Relaxed structures: CsNa2TaS4

In CsNa2TaS4, a fraction x of the Na atoms was replaced by Li. Every composition used one cell of 8 atoms with 2 of these sites, and the atoms and the lattice relaxed.

CsNa2TaS4 (I-42m), relaxed in rSCAN (GPAW):
{"group": "I-42m", "cell": {"a": 7.258, "c": 8.971}, "sites": [["Cs", "2a", 0, 0, 0], ["Na", "4d", 0, 0.5, 0.25], ["S", "8i", 0.1813, 0.1813, 0.3535], ["Ta", "2b", 0, 0, 0.5]]}

CsNa2TaS4 (I-42m), relaxed in LDA (SIESTA):
{"group": "I-42m", "cell": {"a": 7.118, "c": 8.604}, "sites": [["Cs", "2a", 0, 0, 0], ["Na", "4d", 0, 0.5, 0.25], ["S", "8i", 0.184, 0.184, 0.3486], ["Ta", "2b", 0, 0, 0.5]]}

CsNaLiTaS4 (I-4), relaxed in PBEsol (our DFT code):
{"group": "I-4", "cell": {"a": 6.987, "c": 8.809}, "sites": [["Cs", "2a", 0, 0, 0], ["Li", "2c", 0, 0.5, 0.25], ["Na", "2d", 0, 0.5, 0.75], ["S", "8g", 0.167, 0.2044, 0.3488], ["Ta", "2b", 0, 0, 0.5]]}

CsNaLiTaS4 (I-4), relaxed in rSCAN (GPAW):
{"group": "I-4", "cell": {"a": 7.047, "c": 8.958}, "sites": [["Cs", "2a", 0, 0, 0], ["Li", "2c", 0, 0.5, 0.25], ["Na", "2d", 0, 0.5, 0.75], ["S", "8g", 0.1665, 0.2021, 0.351], ["Ta", "2b", 0, 0, 0.5]]}

CsNaLiTaS4 (I-4), relaxed in LDA (SIESTA):
{"group": "I-4", "cell": {"a": 6.911, "c": 8.594}, "sites": [["Cs", "2a", 0, 0, 0], ["Li", "2c", 0, 0.5, 0.25], ["Na", "2d", 0, 0.5, 0.75], ["S", "8g", 0.1712, 0.203, 0.3457], ["Ta", "2b", 0, 0, 0.5]]}

CsLi2TaS4 (I-42m), relaxed in PBEsol (our DFT code):
{"group": "I-42m", "cell": {"a": 6.793, "c": 8.783}, "sites": [["Cs", "2a", 0, 0, 0], ["Li", "4d", 0, 0.5, 0.25], ["S", "8i", 0.1891, 0.1891, 0.3439], ["Ta", "2b", 0, 0, 0.5]]}

CsLi2TaS4 (I-42m), relaxed in r2SCAN (our DFT code):
{"group": "I-42m", "cell": {"a": 6.875, "c": 8.953}, "sites": [["Cs", "2a", 0, 0, 0], ["Li", "4d", 0, 0.5, 0.25], ["S", "8i", 0.1873, 0.1873, 0.3468], ["Ta", "2b", 0, 0, 0.5]]}
